Relaxed structures: TiPt3S6Se2

Biaxial strain was applied to TiPt3S6Se2 in the (0001) plane. Positive strain is tensile. The atoms and the rest of the lattice relaxed, so that the only stress is the imposed one.

TiPt3S6Se2 (P3m1), -2.4% biaxial strain in the (0001) plane, relaxed in PBE+D3(BJ) (VASP):
{"group": "P3m1", "cell": {"a": 3.494, "c": 20.837}, "sites": [["Pt", "1a", 0, 0, 0.2525], ["Pt", "1a", 0, 0, 0.5028], ["Pt", "1a", 0, 0, 0.9987], ["S", "1b", "1/3", "2/3", 0.685], ["S", "1b", "1/3", "2/3", 0.9383], ["S", "1c", "2/3", "1/3", 0.0589], ["S", "1c", "2/3", "1/3", 0.3135], ["S", "1c", "2/3", "1/3", 0.5639], ["S", "1c", "2/3", "1/3", 0.8173], ["Se", "1b", "1/3", "2/3", 0.1838], ["Se", "1b", "1/3", "2/3", 0.4344], ["Ti", "1a", 0, 0, 0.751]]}

TiPt3S6Se2 (P3m1), -1.2% biaxial strain in the (0001) plane, relaxed in PBE+D3(BJ) (VASP):
{"group": "P3m1", "cell": {"a": 3.537, "c": 20.38}, "sites": [["Pt", "1a", 0, 0, 0.0018], ["Pt", "1a", 0, 0, 0.2522], ["Pt", "1a", 0, 0, 0.4995], ["S", "1b", "1/3", "2/3", 0.6847], ["S", "1b", "1/3", "2/3", 0.9411], ["S", "1c", "2/3", "1/3", 0.062], ["S", "1c", "2/3", "1/3", 0.3135], ["S", "1c", "2/3", "1/3", 0.561], ["S", "1c", "2/3", "1/3", 0.8182], ["Se", "1b", "1/3", "2/3", 0.1836], ["Se", "1b", "1/3", "2/3", 0.4313], ["Ti", "1a", 0, 0, 0.7512]]}

TiPt3S6Se2 (P3m1), +1.2% biaxial strain in the (0001) plane, relaxed in PBE+D3(BJ) (VASP):
{"group": "P3m1", "cell": {"a": 3.623, "c": 19.672}, "sites": [["Pt", "1a", 0, 0, 0.0054], ["Pt", "1a", 0, 0, 0.2513], ["Pt", "1a", 0, 0, 0.496], ["S", "1b", "1/3", "2/3", 0.6849], ["S", "1b", "1/3", "2/3", 0.9447], ["S", "1c", "2/3", "1/3", 0.0652], ["S", "1c", "2/3", "1/3", 0.3125], ["S", "1c", "2/3", "1/3", 0.5575], ["S", "1c", "2/3", "1/3", 0.8193], ["Se", "1b", "1/3", "2/3", 0.1831], ["Se", "1b", "1/3", "2/3", 0.4284], ["Ti", "1a", 0, 0, 0.7517]]}

TiPt3S6Se2 (P3m1), +2.4% biaxial strain in the (0001) plane, relaxed in PBE+D3(BJ) (VASP):
{"group": "P3m1", "cell": {"a": 3.666, "c": 19.381}, "sites": [["Pt", "1a", 0, 0, 0.0064], ["Pt", "1a", 0, 0, 0.2509], ["Pt", "1a", 0, 0, 0.4951], ["S", "1b", "1/3", "2/3", 0.6853], ["S", "1b", "1/3", "2/3", 0.9459], ["S", "1c", "2/3", "1/3", 0.0659], ["S", "1c", "2/3", "1/3", 0.312], ["S", "1c", "2/3", "1/3", 0.5563], ["S", "1c", "2/3", "1/3", 0.8194], ["Se", "1b", "1/3", "2/3", 0.1831], ["Se", "1b", "1/3", "2/3", 0.4278], ["Ti", "1a", 0, 0, 0.7519]]}

TiPt3S6Se2 (P3m1), +2.4% biaxial strain in the (0001) plane, other dimensions held, relaxed in PBE+D3(BJ) (VASP):
{"group": "P3m1", "cell": {"a": 3.666, "c": 19.997}, "sites": [["Pt", "1a", 0, 0, 0.0063], ["Pt", "1a", 0, 0, 0.2514], ["Pt", "1a", 0, 0, 0.4947], ["S", "1b", "1/3", "2/3", 0.6869], ["S", "1b", "1/3", "2/3", 0.9475], ["S", "1c", "2/3", "1/3", 0.0643], ["S", "1c", "2/3", "1/3", 0.3108], ["S", "1c", "2/3", "1/3", 0.5544], ["S", "1c", "2/3", "1/3", 0.8174], ["Se", "1b", "1/3", "2/3", 0.1853], ["Se", "1b", "1/3", "2/3", 0.4291], ["Ti", "1a", 0, 0, 0.7517]]}
